Computed properties of PSeS (C2/m)

PSeS was built from BiSeS (C2/m; itself made from BiS2 by substitution) by replacing Bi by P.

We optimised the atoms and lattice with plane-wave PBE+D3(BJ) in GPAW, keeping the symmetry. For comparison we relaxed it with the machine-learned potential PET-OMat-S+D3(BJ).

Computing times, on virtual CPUs of a shared server
Method | k-points | One run
PBE+D3(BJ) (GPAW) | 8×8×8 | 12 min on 8 CPUs
PET-OMat-S+D3(BJ) | n/a | under 1 s on 1 CPU
One run is the wall time to compute the 12-atom cell from scratch, at fixed geometry with those k-points, plus any analysis of its bands, orbitals and charges, which differs between methods.

A machine-learned potential finds that this structure, once disturbed, distorts and gains at least 48 meV per atom. The formation energy's elemental references include orthorhombic P and the S8 molecule.

{"space_group": "C2/m (No. 12)", "abc_angstrom": [14.599, 3.619, 11.162], "angles": [90, 122.7, 90], "sites": [["S", "4i", 0.7874, 0, 0.1376], ["S", "4i", 0.0845, 0, 0.0513], ["Se", "4i", 0.3247, 0, 0.6538], ["Se", "4i", 0.027, 0, 0.4167], ["P", "4i", 0.326, 0, 0.4503], ["P", "4i", 0.3659, 0, 0.0628]]}

Property | Method and value
Band gap (eV) | PBE+D3(BJ) gives 0.36
Formation energy (eV/atom) | PBE+D3(BJ) gives −0.024, PET-OMat-S+D3(BJ) gives −0.017
Volume per atom (Å³) | PBE+D3(BJ) gives 20.67, PET-OMat-S+D3(BJ) gives 21.24

In PBE+D3(BJ) the gap is indirect; the valence edge is mainly Se p.

At 0 K, PET-OMat-S+D3(BJ) finds it unstable, with imaginary vibration at the zone centre (down to 214i cm⁻¹).